Relaxed structures: Ag3Au5

In Ag3Au5, every Au atom was replaced by Cu or Pt. Each began in the structure of Ag3Au5, and the atoms and the lattice relaxed within its symmetry.

Ag3Au5 (Amm2), relaxed in r2SCAN+rVV10+SOC:
{"group": "Amm2", "cell": {"a": 4.782, "b": 5.672, "c": 10.026}, "sites": [["Ag", "2a", 0, 0, 0.3319], ["Ag", "2b", 0.5, 0, 0.168], ["Ag", "2b", 0.5, 0, 0.6679], ["Au", "2a", 0, 0, 0.8317], ["Au", "4d", 0, 0.25, 0.5825], ["Au", "4e", 0.5, 0.2497, 0.4177]]}

Cu5Ag3 (Amm2), relaxed in PBEsol:
{"group": "Amm2", "cell": {"a": 4.328, "b": 5.447, "c": 9.12}, "sites": [["Ag", "2a", 0, 0, 0.0908], ["Ag", "2a", 0, 0, 0.5883], ["Ag", "2b", 0.5, 0, 0.4053], ["Cu", "2b", 0.5, 0, 0.9091], ["Cu", "4d", 0, 0.2363, 0.837], ["Cu", "4e", 0.5, 0.2449, 0.6662]]}

Cu5Ag3 (Amm2), relaxed in r2SCAN+rVV10+SOC:
{"group": "Amm2", "cell": {"a": 4.333, "b": 5.459, "c": 9.141}, "sites": [["Ag", "2a", 0, 0, 0.0912], ["Ag", "2a", 0, 0, 0.5878], ["Ag", "2b", 0.5, 0, 0.4049], ["Cu", "2b", 0.5, 0, 0.909], ["Cu", "4d", 0, 0.2349, 0.8368], ["Cu", "4e", 0.5, 0.2441, 0.6668]]}

Cu5Ag3 (Amm2), relaxed in HSE06:
{"group": "Amm2", "cell": {"a": 4.4, "b": 5.532, "c": 9.399}, "sites": [["Ag", "2a", 0, 0, 0.0875], ["Ag", "2a", 0, 0, 0.5882], ["Ag", "2b", 0.5, 0, 0.4077], ["Cu", "2b", 0.5, 0, 0.9094], ["Cu", "4d", 0, 0.2382, 0.8349], ["Cu", "4e", 0.5, 0.2458, 0.6687]]}

Ag3Pt5 (Amm2), relaxed in r2SCAN+rVV10+SOC:
{"group": "Amm2", "cell": {"a": 4.659, "b": 5.516, "c": 9.779}, "sites": [["Ag", "2a", 0, 0, 0.3254], ["Ag", "2b", 0.5, 0, 0.1757], ["Ag", "2b", 0.5, 0, 0.6716], ["Pt", "2a", 0, 0, 0.8298], ["Pt", "4d", 0, 0.2464, 0.5738], ["Pt", "4e", 0.5, 0.2431, 0.9249]]}

Ag3Pt5 (Amm2), relaxed in HSE06:
{"group": "Amm2", "cell": {"a": 4.703, "b": 5.521, "c": 9.821}, "sites": [["Ag", "2a", 0, 0, 0.3248], ["Ag", "2b", 0.5, 0, 0.1761], ["Ag", "2b", 0.5, 0, 0.672], ["Pt", "2a", 0, 0, 0.8305], ["Pt", "4d", 0, 0.2457, 0.5729], ["Pt", "4e", 0.5, 0.2419, 0.9253]]}

Ag3Pt5 (Amm2), held on the lattice of Ag3Au5, relaxed in r2SCAN:
{"group": "Amm2", "cell": {"a": 4.83, "b": 5.713, "c": 10.123}, "sites": [["Ag", "2a", 0, 0, 0.3206], ["Ag", "2b", 0.5, 0, 0.1801], ["Ag", "2b", 0.5, 0, 0.6748], ["Pt", "2a", 0, 0, 0.8301], ["Pt", "4d", 0, 0.2431, 0.5669], ["Pt", "4e", 0.5, 0.2385, 0.9303]]}

Ag3Pt5 (Amm2), held on the lattice of Ag3Au5, relaxed in PBEsol:
{"group": "Amm2", "cell": {"a": 4.768, "b": 5.662, "c": 9.999}, "sites": [["Ag", "2a", 0, 0, 0.324], ["Ag", "2b", 0.5, 0, 0.1767], ["Ag", "2b", 0.5, 0, 0.6724], ["Pt", "2a", 0, 0, 0.8316], ["Pt", "4d", 0, 0.2446, 0.571], ["Pt", "4e", 0.5, 0.2404, 0.9266]]}

Ag3Pt5 (Amm2), held on the lattice of Ag3Au5, relaxed in r2SCAN+rVV10+SOC:
{"group": "Amm2", "cell": {"a": 4.782, "b": 5.672, "c": 10.026}, "sites": [["Ag", "2a", 0, 0, 0.3229], ["Ag", "2b", 0.5, 0, 0.1781], ["Ag", "2b", 0.5, 0, 0.6732], ["Pt", "2a", 0, 0, 0.8301], ["Pt", "4d", 0, 0.2443, 0.5699], ["Pt", "4e", 0.5, 0.2397, 0.928]]}

Ag3Pt5 (Amm2), held on the lattice of Ag3Au5, relaxed in HSE06:
{"group": "Amm2", "cell": {"a": 4.801, "b": 5.743, "c": 10.217}, "sites": [["Ag", "2a", 0, 0, 0.3226], ["Ag", "2b", 0.5, 0, 0.1783], ["Ag", "2b", 0.5, 0, 0.6736], ["Pt", "2a", 0, 0, 0.8325], ["Pt", "4d", 0, 0.2426, 0.5674], ["Pt", "4e", 0.5, 0.2363, 0.9292]]}
